Relaxed structures: Ti3In

The amount of Zr in Ti3In was varied, by putting it in place of one In atom in cells of 24 and 16 atoms. In each cell the atoms and the lattice relaxed.

Ti3In (P63/mmc), relaxed in AM05 (VASP):
{"group": "P6_3/mmc", "cell": {"a": 5.836, "c": 4.734}, "sites": [["In", "2d", "1/3", "2/3", 0.75], ["Ti", "6h", 0.1648, 0.3297, 0.25]]}

Ti3In (P63/mmc), relaxed in vdW-DF-cx (SIESTA):
{"group": "P6_3/mmc", "cell": {"a": 5.867, "c": 4.753}, "sites": [["In", "2d", "1/3", "2/3", 0.75], ["Ti", "6h", 0.1643, 0.3286, 0.25]]}

Zr substituting for In in Ti3In (P63/mmc), 16.7% Zr, relaxed in r2SCAN (our DFT code):
{"group": "R32", "cell": {"a": 10.26, "c": 14.343}, "sites": [["In", "6c", 0, 0, 0.3338], ["In", "9e", 0, 0.3334, 0.5], ["Ti", "9d", 0, 0.5007, 0], ["Ti", "9e", 0, 0.8328, 0.5], ["Ti", "18f", 0.0006, 0.5025, 0.3335], ["Ti", "18f", 0.0009, 0.8318, 0.1661], ["Zr", "3a", 0, 0, 0]]}

Zr substituting for In in Ti3In (P63/mmc), 16.7% Zr, relaxed in PBEsol (our DFT code):
{"group": "R32", "cell": {"a": 10.146, "c": 14.223}, "sites": [["In", "6c", 0, 0, 0.166], ["In", "9d", 0, 0.3333, 0], ["Ti", "9d", 0, 0.8317, 0], ["Ti", "9e", 0, 0.5017, 0.5], ["Ti", "18f", 0.0003, 0.5029, 0.8334], ["Ti", "18f", 0.0008, 0.8314, 0.6664], ["Zr", "3b", 0, 0, 0.5]]}

Zr substituting for In in Ti3In (P63/mmc), 16.7% Zr, relaxed in AM05 (VASP):
{"group": "R32", "cell": {"a": 10.147, "c": 14.219}, "sites": [["In", "6c", 0, 0, 0.334], ["In", "9e", 0, 0.3334, 0.5], ["Ti", "9d", 0, 0.5015, 0], ["Ti", "9e", 0, 0.8319, 0.5], ["Ti", "18f", 0.0004, 0.503, 0.3334], ["Ti", "18f", 0.0008, 0.8315, 0.1664], ["Zr", "3a", 0, 0, 0]]}

Zr substituting for In in Ti3In (P63/mmc), 16.7% Zr, relaxed in BEEF-vdW (VASP):
{"group": "R32", "cell": {"a": 10.292, "c": 14.403}, "sites": [["In", "6c", 0, 0, 0.334], ["In", "9e", 0, 0.3333, 0.5], ["Ti", "9d", 0, 0.5023, 0], ["Ti", "9e", 0, 0.8311, 0.5], ["Ti", "18f", 0, 0.5033, 0.3335], ["Ti", "18f", 0.0008, 0.8311, 0.1661], ["Zr", "3a", 0, 0, 0]]}

Zr substituting for In in Ti3In (P63/mmc), 16.7% Zr, relaxed in r2SCAN+SOC (our DFT code):
{"group": "R32", "cell": {"a": 10.26, "c": 14.345}, "sites": [["In", "6c", 0, 0, 0.1662], ["In", "9d", 0, 0.3334, 0], ["Ti", "9d", 0, 0.8327, 0], ["Ti", "9e", 0, 0.5007, 0.5], ["Ti", "18f", 0.0005, 0.5026, 0.8335], ["Ti", "18f", 0.0009, 0.8319, 0.6661], ["Zr", "3b", 0, 0, 0.5]]}

Zr substituting for In in Ti3In (P63/mmc), 16.7% Zr, relaxed in HSE06 (our DFT code):
{"group": "R32", "cell": {"a": 10.24, "c": 14.305}, "sites": [["In", "6c", 0, 0, 0.3334], ["In", "9e", 0, 0.3332, 0.5], ["Ti", "9d", 0, 0.4998, 0], ["Ti", "9e", 0, 0.834, 0.5], ["Ti", "18f", 0.0005, 0.8322, 0.1657], ["Ti", "18f", 0.0008, 0.5015, 0.3334], ["Zr", "3a", 0, 0, 0]]}

Zr substituting for In in Ti3In (P63/mmc), 16.7% Zr, relaxed in vdW-DF-cx (SIESTA):
{"group": "R32", "cell": {"a": 10.195, "c": 14.282}, "sites": [["In", "6c", 0, 0, 0.1661], ["In", "9d", 0, 0.3333, 0], ["Ti", "9d", 0, 0.8311, 0], ["Ti", "9e", 0, 0.5023, 0.5], ["Ti", "18f", 0.0002, 0.5034, 0.1665], ["Ti", "18f", 0.0008, 0.8311, 0.6661], ["Zr", "3b", 0, 0, 0.5]]}

Zr substituting for In in Ti3In (P63/mmc), 25% Zr, relaxed in r2SCAN (our DFT code):
{"group": "P-6m2", "cell": {"a": 5.944, "c": 9.548}, "sites": [["In", "1b", 0, 0, 0.5], ["In", "2h", "1/3", "2/3", 0.2486], ["Ti", "3j", 0.5073, 0.0147, 0], ["Ti", "3k", 0.0008, 0.5004, 0.5], ["Ti", "6n", 0.3366, 0.1683, 0.2501], ["Zr", "1a", 0, 0, 0]]}

Zr substituting for In in Ti3In (P63/mmc), 25% Zr, relaxed in PBEsol (our DFT code):
{"group": "P-6m2", "cell": {"a": 5.874, "c": 9.469}, "sites": [["In", "1b", 0, 0, 0.5], ["In", "2h", "1/3", "2/3", 0.2487], ["Ti", "3j", 0.5079, 0.0159, 0], ["Ti", "3k", 0.5002, 0.0004, 0.5], ["Ti", "6n", 0.3377, 0.1688, 0.2502], ["Zr", "1a", 0, 0, 0]]}

Zr substituting for In in Ti3In (P63/mmc), 25% Zr, relaxed in AM05 (VASP):
{"group": "P-6m2", "cell": {"a": 5.875, "c": 9.467}, "sites": [["In", "1b", 0, 0, 0.5], ["In", "2h", "1/3", "2/3", 0.2487], ["Ti", "3j", 0.5076, 0.0152, 0], ["Ti", "3k", 0.5001, 0.0003, 0.5], ["Ti", "6n", 0.3376, 0.1688, 0.2503], ["Zr", "1a", 0, 0, 0]]}

Zr substituting for In in Ti3In (P63/mmc), 25% Zr, relaxed in BEEF-vdW (VASP):
{"group": "P-6m2", "cell": {"a": 5.959, "c": 9.588}, "sites": [["In", "1b", 0, 0, 0.5], ["In", "2h", "1/3", "2/3", 0.2486], ["Ti", "3j", 0.5083, 0.0166, 0], ["Ti", "3k", 0.5007, 0.0015, 0.5], ["Ti", "6n", 0.3384, 0.1692, 0.2499], ["Zr", "1a", 0, 0, 0]]}

Zr substituting for In in Ti3In (P63/mmc), 25% Zr, relaxed in r2SCAN+SOC (our DFT code):
{"group": "P-6m2", "cell": {"a": 5.944, "c": 9.549}, "sites": [["In", "1b", 0, 0, 0.5], ["In", "2h", "1/3", "2/3", 0.2487], ["Ti", "3j", 0.5073, 0.0146, 0], ["Ti", "3k", 0.0008, 0.5004, 0.5], ["Ti", "6n", 0.3367, 0.1683, 0.2501], ["Zr", "1a", 0, 0, 0]]}

Zr substituting for In in Ti3In (P63/mmc), 25% Zr, relaxed in HSE06 (our DFT code):
{"group": "P-6m2", "cell": {"a": 5.937, "c": 9.516}, "sites": [["In", "1b", 0, 0, 0.5], ["In", "2h", "1/3", "2/3", 0.2491], ["Ti", "3j", 0.5059, 0.0118, 0], ["Ti", "3k", 0.0026, 0.5013, 0.5], ["Ti", "6n", 0.3354, 0.1677, 0.2492], ["Zr", "1a", 0, 0, 0]]}

Zr substituting for In in Ti3In (P63/mmc), 25% Zr, relaxed in vdW-DF-cx (SIESTA):
{"group": "P-6m2", "cell": {"a": 5.902, "c": 9.506}, "sites": [["In", "1b", 0, 0, 0.5], ["In", "2h", "1/3", "2/3", 0.2487], ["Ti", "3j", 0.5081, 0.0163, 0], ["Ti", "3k", 0.5006, 0.0012, 0.5], ["Ti", "6n", 0.3383, 0.1692, 0.2498], ["Zr", "1a", 0, 0, 0]]}
